Relaxed structures: ThReB4

In ThReB4, a fraction x of the Re atoms was replaced by Fe. Every composition used one cell of 12 atoms with 2 of these sites, and the atoms and the lattice relaxed.

Th2FeReB8 (Amm2), spin-polarized, relaxed in PBEsol:
{"group": "Amm2", "cell": {"a": 3.63, "b": 9.492, "c": 7.387}, "sites": [["B", "2b", 0.5, 0, 0.3701], ["B", "2b", 0.5, 0, 0.6343], ["B", "4e", 0.5, 0.0891, 0.0006], ["B", "4e", 0.5, 0.1532, 0.7802], ["B", "4e", 0.5, 0.1553, 0.2204], ["Fe", "2a", 0, 0, 0.8157], ["Re", "2a", 0, 0, 0.1739], ["Th", "4d", 0, 0.1992, 0.5018]]}

ThFeB4 (Cmmm), spin-polarized, relaxed in PBEsol:
{"group": "Cmmm", "cell": {"a": 7.366, "b": 9.461, "c": 3.497}, "sites": [["B", "4h", 0.1354, 0.5, 0.5], ["B", "4j", 0, 0.088, 0.5], ["B", "8q", 0.2199, 0.1518, 0.5], ["Fe", "4g", 0.1793, 0, 0], ["Th", "4i", 0, 0.3008, 0]]}
